Relaxed structures: RuIrCo6

In RuIrCo6, every Ir atom was replaced by Ni or Rh. Each began in the structure of RuIrCo6, and the atoms and the lattice relaxed within its symmetry.

RuNiCo6 (Pmm2), spin-polarized, relaxed in PBEsol (VASP):
{"group": "Pmm2", "cell": {"a": 2.49, "b": 7.978, "c": 4.327}, "sites": [["Co", "1a", 0, 0, 0.9966], ["Co", "1c", 0.5, 0, 0.5018], ["Co", "2g", 0, 0.2437, 0.329], ["Co", "2h", 0.5, 0.2441, 0.837], ["Ni", "1b", 0, 0.5, 0.0016], ["Ru", "1d", 0.5, 0.5, 0.5013]]}

RuRhCo6 (Pmm2), spin-polarized, relaxed in PBEsol (VASP):
{"group": "Pmm2", "cell": {"a": 2.55, "b": 7.99, "c": 4.415}, "sites": [["Co", "1a", 0, 0, 0.9994], ["Co", "1c", 0.5, 0, 0.4991], ["Co", "2g", 0, 0.242, 0.3345], ["Co", "2h", 0.5, 0.2396, 0.8316], ["Rh", "1b", 0, 0.5, 0.0006], ["Ru", "1d", 0.5, 0.5, 0.502]]}
